Relaxed structures: Ti6Ir7Al16

In Ti6Ir7Al16, one Ti atom in 6 was replaced by Na or Au. All runs used one cell of 29 atoms, in which the atoms and the lattice relaxed.

Na substituting for Ti in Ti6Ir7Al16 (Fm-3m), 1 in 6, relaxed in r2SCAN (VASP):
{"group": "I4mm", "cell": {"a": 8.6, "c": 12.053}, "sites": [["Al", "8d", 0, 0.2388, 0.8802], ["Al", "8d", 0, 0.2415, 0.1214], ["Al", "8d", 0, 0.3177, 0.6576], ["Al", "8d", 0, 0.3232, 0.3393], ["Ir", "2a", 0, 0, 0.0024], ["Ir", "4b", 0, 0.5, 0.4992], ["Ir", "8c", 0.2479, 0.2479, 0.7513], ["Na", "2a", 0, 0, 0.3203], ["Ti", "2a", 0, 0, 0.655], ["Ti", "8c", 0.2076, 0.2076, 0.5063]]}

Na substituting for Ti in Ti6Ir7Al16 (Fm-3m), 1 in 6, relaxed in PBEsol (VASP):
{"group": "I4mm", "cell": {"a": 8.581, "c": 12.047}, "sites": [["Al", "8d", 0, 0.2386, 0.8798], ["Al", "8d", 0, 0.2416, 0.1214], ["Al", "8d", 0, 0.3153, 0.6562], ["Al", "8d", 0, 0.32, 0.3409], ["Ir", "2a", 0, 0, 0.0022], ["Ir", "4b", 0, 0.5, 0.4991], ["Ir", "8c", 0.2477, 0.2477, 0.7511], ["Na", "2a", 0, 0, 0.3191], ["Ti", "2a", 0, 0, 0.658], ["Ti", "8c", 0.208, 0.208, 0.5063]]}

Au substituting for Ti in Ti6Ir7Al16 (Fm-3m), 1 in 6, relaxed in r2SCAN (VASP):
{"group": "I4mm", "cell": {"a": 8.498, "c": 12.252}, "sites": [["Al", "8d", 0, 0.2337, 0.8793], ["Al", "8d", 0, 0.2517, 0.1334], ["Al", "8d", 0, 0.2661, 0.6566], ["Al", "8d", 0, 0.3128, 0.3565], ["Au", "2a", 0, 0, 0.5149], ["Ir", "2a", 0, 0, 0.0148], ["Ir", "4b", 0, 0.5, 0.0115], ["Ir", "8c", 0.2466, 0.2466, 0.2596], ["Ti", "2a", 0, 0, 0.2926], ["Ti", "8c", 0.229, 0.229, 0.5033]]}

Au substituting for Ti in Ti6Ir7Al16 (Fm-3m), 1 in 6, relaxed in PBEsol (VASP):
{"group": "I4mm", "cell": {"a": 8.48, "c": 12.219}, "sites": [["Al", "8d", 0, 0.2337, 0.8797], ["Al", "8d", 0, 0.2516, 0.1333], ["Al", "8d", 0, 0.2657, 0.6558], ["Al", "8d", 0, 0.312, 0.3571], ["Au", "2a", 0, 0, 0.5145], ["Ir", "2a", 0, 0, 0.015], ["Ir", "4b", 0, 0.5, 0.012], ["Ir", "8c", 0.2464, 0.2464, 0.2595], ["Ti", "2a", 0, 0, 0.2927], ["Ti", "8c", 0.2292, 0.2292, 0.5032]]}
